Relaxed structures: MgAl2S2Se2

In strained MgAl2S2Se2, one Mg atom in 4 was replaced by Cu, In or Au. All runs used one cell of 28 atoms, in which the atoms and the lattice normal to the strained plane relaxed.

Cu substituting for Mg in MgAl2S2Se2 (R-3m), under -2.4% of biaxial strain in the (0001) plane (on the ordered crystal's own axes), 1 in 4, spin-polarized, relaxed in PBE+D3(BJ) (VASP):
{"group": "R-3m", "cell": {"a": 7.389, "c": 37.648}, "sites": [["Al", "6c", 0, 0, 0.2401], ["Al", "18h", 0.0002, 0.5001, 0.7592], ["Cu", "3a", 0, 0, 0], ["Mg", "9e", 0, 0.5, 0], ["S", "6c", 0, 0, 0.2974], ["S", "18h", 0.0083, 0.5042, 0.7016], ["Se", "6c", 0, 0, 0.1234], ["Se", "18h", 0.0009, 0.5005, 0.1235]]}

In substituting for Mg in MgAl2S2Se2 (R-3m), under -2.4% of biaxial strain in the (0001) plane (on the ordered crystal's own axes), 1 in 4, spin-polarized, relaxed in PBE+D3(BJ) (VASP):
{"group": "R-3m", "cell": {"a": 7.389, "c": 38.094}, "sites": [["Al", "6c", 0, 0, 0.2401], ["Al", "18h", 0.0076, 0.5038, 0.2393], ["In", "3a", 0, 0, 0], ["Mg", "9e", 0, 0.5, 0], ["S", "6c", 0, 0, 0.2971], ["S", "18h", 0.0141, 0.507, 0.2962], ["Se", "6c", 0, 0, 0.1222], ["Se", "18h", 0.0042, 0.5021, 0.8754]]}

Au substituting for Mg in MgAl2S2Se2 (R-3m), under -2.4% of biaxial strain in the (0001) plane (on the ordered crystal's own axes), 1 in 4, spin-polarized, relaxed in PBE+D3(BJ) (VASP):
{"group": "R-3m", "cell": {"a": 7.389, "c": 37.932}, "sites": [["Al", "6c", 0, 0, 0.2402], ["Al", "18h", 0.0038, 0.5019, 0.24], ["Au", "3a", 0, 0, 0], ["Mg", "9e", 0, 0.5, 0], ["S", "6c", 0, 0, 0.2972], ["S", "18h", 0.0073, 0.5037, 0.2971], ["Se", "6c", 0, 0, 0.1227], ["Se", "18h", 0.0015, 0.5008, 0.8758]]}
